Computed properties of ScFeO3 (Amm2)

This crystal was built from BiFeO3 (Pm) by replacing Bi by Sc.

Method
We optimised the atoms and lattice with plane-wave r2SCAN in our DFT code, keeping the symmetry. For comparison we relaxed it with the hybrid HSE06 (our DFT code) and PBEsol (our DFT code).

Computing times, on virtual CPUs of a shared AMD EPYC server
Method | k-points | One run
r2SCAN (our DFT code) | 10×10×8 | 2.8 min on 1 CPU
PBEsol (our DFT code) | 10×10×8 | 1.8 min on 1 CPU
r2SCAN+SOC (VASP) | 10×10×8 | not given
TM (VASP) | 10×10×8 | not given
LAK (VASP) | 10×10×8 | not given
HSE06 (our DFT code) | 10×10×8 | 87 s on 8 CPUs
HSEsol (our DFT code) | 10×10×8 | 78 s on 8 CPUs
PBEsol+DMFT (w2dynamics) | 12×12×12 | not given
One run is the wall time to compute the 5-atom cell from scratch, at fixed geometry with those k-points, plus any analysis of its bands, orbitals and charges, which differs between methods. DMFT's k-points and times are for primitive cells, which can have fewer atoms, and one run covers its bands and all the iterations of its loop.

The cell's proportions changed by 39% as it relaxed. The density of states is a broadened average over interpolated bands, and can be 20% or more from the value at the Fermi level itself. Bulk ScFeO3 was computed with parallel spins. At its relaxed geometry under PBEsol, the lower of two antiparallel starts ends about 235 meV per magnetic atom lower, so the moment, gap and stability given are not the ground state's.

Structure
The crystal is orthorhombic (Amm2). Its primitive cell in extended XYZ format, in Å:
5
Lattice="3.9202 0 -0.5967 0 3.2742 0 -1.2148 0 5.1946" pbc="T T T"
O 1.704 0 0.684
O 2.15 1.637 3.616
O -0.148 1.637 1.689
Fe 1.874 1.637 1.801
Sc 3.562 0 -0.284

Properties
Band gap (eV): r2SCAN gives 0.59, HSE06 gives 2.65, PBEsol gives 0.00
Formation energy (eV/atom): r2SCAN gives −2.673, HSE06 gives −2.690, PBEsol gives −2.349
Spin moment per atom (μB): r2SCAN gives 1.00, HSE06 gives 1.00, PBEsol gives 0.85
Volume per atom (Å³): r2SCAN gives 12.86, HSE06 gives 12.85, PBEsol gives 12.34
Bulk modulus (GPa): PBEsol gives 111
Density of states at E_F (states/eV per atom): PBEsol gives 0.39

In r2SCAN the valence edge is mainly O p and Fe d; the conduction edge is mainly Fe d. Dynamical mean-field theory (PBEsol+DMFT in w2dynamics; U = 7.2 eV and J = 0.82 eV on Fe d; a static U of 8 eV on O p) describes the paramagnet at 600 K. Such results depend on U and J. The paramagnet is an insulator, but the Monte Carlo doesn't settle the size of its gap. It has unscreened d moments of up to 4.7 μB.

Experiment
A sample of this composition has been made, with a cell that fits R3c (quoted by Lovesey et al., 2016).

Stability
At 0 K, r2SCAN finds no imaginary vibration at the zone centre, though the machine-learned potential CHGNet 0.3.0 finds it unstable against strain.